Relaxed structures: CuZn

In CuZn, one Zn atom in 16 was replaced by Li or Mg. All runs used one cell of 32 atoms, in which the atoms and the lattice relaxed.

Li substituting for Zn in CuZn (Pm-3m), 1 in 16, relaxed in r2SCAN (VASP):
{"group": "Fm-3m", "cell": {"a": 11.685}, "sites": [["Cu", "32f", 0.1246, 0.1246, 0.1246], ["Cu", "32f", 0.1255, 0.1255, 0.3745], ["Li", "4b", 0, 0, 0.5], ["Zn", "4a", 0, 0, 0], ["Zn", "8c", 0.25, 0.25, 0.25], ["Zn", "24d", 0, 0.25, 0.25], ["Zn", "24e", 0, 0, 0.252]]}

Li substituting for Zn in CuZn (Pm-3m), 1 in 16, relaxed in PBEsol (VASP):
{"group": "Fm-3m", "cell": {"a": 11.647}, "sites": [["Cu", "32f", 0.1246, 0.1246, 0.1246], ["Cu", "32f", 0.1254, 0.1254, 0.3746], ["Li", "4b", 0, 0, 0.5], ["Zn", "4a", 0, 0, 0], ["Zn", "8c", 0.25, 0.25, 0.25], ["Zn", "24d", 0, 0.25, 0.25], ["Zn", "24e", 0, 0, 0.252]]}

Mg substituting for Zn in CuZn (Pm-3m), 1 in 16, relaxed in r2SCAN (VASP):
{"group": "Fm-3m", "cell": {"a": 11.734}, "sites": [["Cu", "32f", 0.1247, 0.1247, 0.1247], ["Cu", "32f", 0.1279, 0.1279, 0.3721], ["Mg", "4b", 0, 0, 0.5], ["Zn", "4a", 0, 0, 0], ["Zn", "8c", 0.25, 0.25, 0.25], ["Zn", "24d", 0, 0.25, 0.25], ["Zn", "24e", 0, 0, 0.251]]}

Mg substituting for Zn in CuZn (Pm-3m), 1 in 16, relaxed in PBEsol (VASP):
{"group": "Fm-3m", "cell": {"a": 11.697}, "sites": [["Cu", "32f", 0.1247, 0.1247, 0.1247], ["Cu", "32f", 0.128, 0.128, 0.372], ["Mg", "4b", 0, 0, 0.5], ["Zn", "4a", 0, 0, 0], ["Zn", "8c", 0.25, 0.25, 0.25], ["Zn", "24d", 0, 0.25, 0.25], ["Zn", "24e", 0, 0, 0.2511]]}
